Crystal record: Au2Cu2SnSb (I4mm)

The starting structure is that of CuAuSn (I4/mmm), with 1/2 of the Sn replaced by Sb in one ordered arrangement.

Method
VASP relaxed the cell in PBEsol, with PBE PAW potentials (Cu, Sn_d, Sb, Au), a 500 eV cutoff, Gaussian smearing of 0.1 eV. A copy was also relaxed with the machine-learned potential PET-OMat-S.

Computing times, on virtual CPUs of a shared server
Method | k-points | One run
PBEsol (VASP) | 9×9×9 | not given
r2SCAN (GPAW) | 9×9×9 | 11 min on 8 CPUs
PET-OMat-S | n/a | under 1 s on 1 CPU
One run is the wall time to compute the 6-atom cell from scratch, at fixed geometry with those k-points, plus any analysis of its bands, orbitals and charges, which differs between methods.

The plasma energy is the unscreened one, from the bands' slopes on the Fermi surface, which was sampled on a fine grid of its own, and not on the k-mesh. It is not the plasmon's energy, which is shifted by transitions between bands. Among metals that have been measured, Drude fits to optical data mostly come within 10% of such values for simple and noble metals. They are up to about 40% lower for transition metals and their compounds, and lower still for strongly correlated ones. The mean over directions is a root mean square, and can be far from the value in any one direction: here the values in the basal plane and along c differ by a factor of up to 1.7. Spin-orbit coupling can matter with Au: in tests on metals with 5d elements, it lowered the plasma energy by 5% typically and 17% at most. The product ρλ of resistivity and mean free path follows from the Fermi surface alone, which was sampled on a fine grid of its own, and not on the k-mesh. It assumes one mean free path λ for all electrons, and gives neither ρ nor λ by itself. The smaller it is, the less resistivity a thin film's or wire's surfaces add. As a guide to real films it is rough: among metals that have been measured, fits to resistivity against thickness match it for some, and are larger for most, at times tenfold. The mean over directions is a harmonic one, and can be far from the value in any one direction: here the values in the basal plane and along c differ by a factor of up to 2.1. Spin-orbit coupling can matter with Au: in tests on W and Pt, it raised ρλ by 10 to 25%.

Structure
data_Au2Cu2SnSb
_symmetry_space_group_name_H-M 'I4mm'
_symmetry_Int_Tables_number 107
_cell_length_a 4.15
_cell_length_b 4.15
_cell_length_c 12.549
_cell_angle_alpha 90
_cell_angle_beta 90
_cell_angle_gamma 90
loop_
_atom_site_label
_atom_site_fract_x
_atom_site_fract_y
_atom_site_fract_z
Cu1 0 0.5 0.0001
Sn1 0 0 0.3469
Sb1 0 0 0.6512
Au1 0 0 0.8715
Au2 0 0 0.1302

Stability
At 0 K, PET-OMat-S finds no imaginary vibration in a supercell of 24 atoms.

Properties
Property | PBEsol | PET-OMat-S
Formation energy (eV/atom) | −0.084 | −0.072
Volume per atom (Å³) | 18.01 | 18.90
Drude plasma energy (mean over directions), in eV | 6.41 | n/a
Resistivity times mean free path, ρλ (mean over directions), in 10⁻¹⁶ Ω m² | 12.0 | n/a

It has no band gap in PBEsol.